Cu2Fe2AsSb (P4mm)

The starting structure is that of Cu2As (P4/nmm), with half of the Cu replaced by Fe and half of the As replaced by Sb in one ordered arrangement.

PBE: plane-wave DFT (VASP), gave the structure
PET-OMat-S: machine-learned potential, relaxed for itself
LDA: all-electron DFT (FLEUR), at the PBE geometry

Computing times, on virtual CPUs of a shared server
Method | k-points | One run
PBE (VASP) | 10×10×6 | not given
LDA (FLEUR) | 10×10×6 | 8.2 min on 8 CPUs
PET-OMat-S | n/a | under 1 s on 1 CPU
One run is the wall time to compute the 6-atom cell from scratch, at fixed geometry with those k-points, plus any analysis of its bands, orbitals and charges, which differs between methods.

The density of states is a broadened average over interpolated bands, and can be 20% or more from the value at the Fermi level itself. Bulk Cu2Fe2AsSb was computed with parallel spins. At its relaxed geometry under PBE, the lower of two antiparallel starts ends about 40 meV per magnetic atom higher, and no other order was tried.

{"space_group": "P4mm (No. 99)", "abc_angstrom": [3.832, 3.832, 6.178], "angles": [90, 90, 90], "sites": [["Fe", "2c", 0, 0.5, 0.0097], ["Cu", "1b", 0.5, 0.5, 0.287], ["Cu", "1a", 0, 0, 0.7071], ["As", "1a", 0, 0, 0.2825], ["Sb", "1b", 0.5, 0.5, 0.7041]]}

At 0 K, PET-OMat-S finds no imaginary vibration in a supercell of 48 atoms.

Property | PBE | PET-OMat-S | LDA
Formation energy (eV/atom) | 0.004 | 0.027 | n/a
Spin moment per atom (μB) | 0.75 | n/a | 0.70
Volume per atom (Å³) | 15.12 | 14.89 | n/a
Bulk modulus (GPa) | n/a | 93 | n/a
Density of states at E_F (states/eV per atom) | 0.47 | n/a | 0.70

It has no band gap in PBE, and the states at the Fermi level are mainly Fe d.